Relaxed structures: Sr2HfFeO6

Biaxial strain was applied to Sr2HfFeO6 in the (001) plane. Positive strain is tensile. The atoms and the rest of the lattice relaxed, so that the only stress is the imposed one.

Sr2HfFeO6 (Fm-3m), spin-polarized, unstable to distortion according to a learned potential, relaxed in r2SCAN (VASP):
{"group": "Fm-3m", "cell": {"a": 7.843}, "sites": [["Fe", "4a", 0, 0, 0], ["Hf", "4b", 0, 0, 0.5], ["O", "24e", 0, 0, 0.2396], ["Sr", "8c", 0.25, 0.25, 0.25]]}

Sr2HfFeO6 (Fm-3m), -1.6% biaxial strain in the (001) plane, spin-polarized, relaxed in r2SCAN (VASP):
{"group": "I4/mmm", "cell": {"a": 5.457, "c": 7.939}, "sites": [["Fe", "2a", 0, 0, 0], ["Hf", "2b", 0, 0, 0.5], ["O", "4e", 0, 0, 0.2411], ["O", "8h", 0.2389, 0.2389, 0], ["Sr", "4d", 0, 0.5, 0.25]]}

Sr2HfFeO6 (Fm-3m), -1.6% biaxial strain in the (001) plane, spin-polarized, relaxed in PBEsol (VASP):
{"group": "I4/mmm", "cell": {"a": 5.435, "c": 7.879}, "sites": [["Fe", "2a", 0, 0, 0], ["Hf", "2b", 0, 0, 0.5], ["O", "4e", 0, 0, 0.2396], ["O", "8h", 0.2389, 0.2389, 0], ["Sr", "4d", 0, 0.5, 0.25]]}

Sr2HfFeO6 (Fm-3m), -0.8% biaxial strain in the (001) plane, spin-polarized, relaxed in r2SCAN (VASP):
{"group": "I4/mmm", "cell": {"a": 5.502, "c": 7.87}, "sites": [["Fe", "2a", 0, 0, 0], ["Hf", "2b", 0, 0, 0.5], ["O", "4e", 0, 0, 0.2394], ["O", "8h", 0.2396, 0.2396, 0], ["Sr", "4d", 0, 0.5, 0.25]]}

Sr2HfFeO6 (Fm-3m), -0.8% biaxial strain in the (001) plane, spin-polarized, relaxed in PBEsol (VASP):
{"group": "I4/mmm", "cell": {"a": 5.479, "c": 7.844}, "sites": [["Fe", "2a", 0, 0, 0], ["Hf", "2b", 0, 0, 0.5], ["O", "4e", 0, 0, 0.2395], ["O", "8h", 0.2391, 0.2391, 0], ["Sr", "4d", 0, 0.5, 0.25]]}

Sr2HfFeO6 (Fm-3m), +0.8% biaxial strain in the (001) plane, spin-polarized, relaxed in r2SCAN (VASP):
{"group": "I4/mmm", "cell": {"a": 5.59, "c": 7.832}, "sites": [["Fe", "2a", 0, 0, 0], ["Hf", "2b", 0, 0, 0.5], ["O", "4e", 0, 0, 0.2394], ["O", "8h", 0.2416, 0.2416, 0], ["Sr", "4d", 0, 0.5, 0.25]]}

Sr2HfFeO6 (Fm-3m), +0.8% biaxial strain in the (001) plane, spin-polarized, relaxed in PBEsol (VASP) (doubtful):
{"group": "I4/mmm", "cell": {"a": 5.568, "c": 7.779}, "sites": [["Fe", "2a", 0, 0, 0], ["Hf", "2b", 0, 0, 0.5], ["O", "4e", 0, 0, 0.2391], ["O", "8h", 0.2396, 0.2396, 0], ["Sr", "4d", 0, 0.5, 0.25]]}

Sr2HfFeO6 (Fm-3m), +1.6% biaxial strain in the (001) plane, spin-polarized, relaxed in r2SCAN (VASP):
{"group": "I4/mmm", "cell": {"a": 5.635, "c": 7.875}, "sites": [["Fe", "2a", 0, 0, 0], ["Hf", "2b", 0, 0, 0.5], ["O", "4e", 0, 0, 0.2404], ["O", "8h", 0.244, 0.244, 0], ["Sr", "4d", 0, 0.5, 0.25]]}

Sr2HfFeO6 (Fm-3m), +1.6% biaxial strain in the (001) plane, spin-polarized, relaxed in PBEsol (VASP) (doubtful):
{"group": "I4/mmm", "cell": {"a": 5.612, "c": 7.748}, "sites": [["Fe", "2a", 0, 0, 0], ["Hf", "2b", 0, 0, 0.5], ["O", "4e", 0, 0, 0.2388], ["O", "8h", 0.2399, 0.2399, 0], ["Sr", "4d", 0, 0.5, 0.25]]}

Sr2HfFeO6 (Fm-3m), +1.6% biaxial strain in the (001) plane, other dimensions held, spin-polarized, relaxed in r2SCAN (VASP):
{"group": "I4/mmm", "cell": {"a": 5.635, "c": 7.843}, "sites": [["Fe", "2a", 0, 0, 0], ["Hf", "2b", 0, 0, 0.5], ["O", "4e", 0, 0, 0.2399], ["O", "8h", 0.2443, 0.2443, 0], ["Sr", "4d", 0, 0.5, 0.25]]}

Sr2HfFeO6 (Fm-3m), +1.6% biaxial strain in the (001) plane, other dimensions held, spin-polarized, relaxed in PBEsol (VASP) (doubtful):
{"group": "I4/mmm", "cell": {"a": 5.612, "c": 7.811}, "sites": [["Fe", "2a", 0, 0, 0], ["Hf", "2b", 0, 0, 0.5], ["O", "4e", 0, 0, 0.2391], ["O", "8h", 0.2398, 0.2398, 0], ["Sr", "4d", 0, 0.5, 0.25]]}
